Relaxed structures: GeSi2N4

In GeSi2N4, every Si atom was replaced by Sn or Hf. Each began in the structure of GeSi2N4, and the atoms and the lattice relaxed within its symmetry.

GeSn2N4 (P21/m), relaxed in LDA (GPAW):
{"group": "P2_1/m", "cell": {"a": 8.44, "b": 3.279, "c": 8.524, "beta": 119.04}, "sites": [["Ge", "2e", 0.4114, 0.75, 0.2444], ["N", "2e", 0.0143, 0.75, 0.3266], ["N", "2e", 0.3241, 0.75, 0.9996], ["N", "2e", 0.3396, 0.25, 0.3008], ["N", "2e", 0.3436, 0.25, 0.6691], ["Sn", "2e", 0.1679, 0.25, 0.4056], ["Sn", "2e", 0.255, 0.25, 0.8486]]}
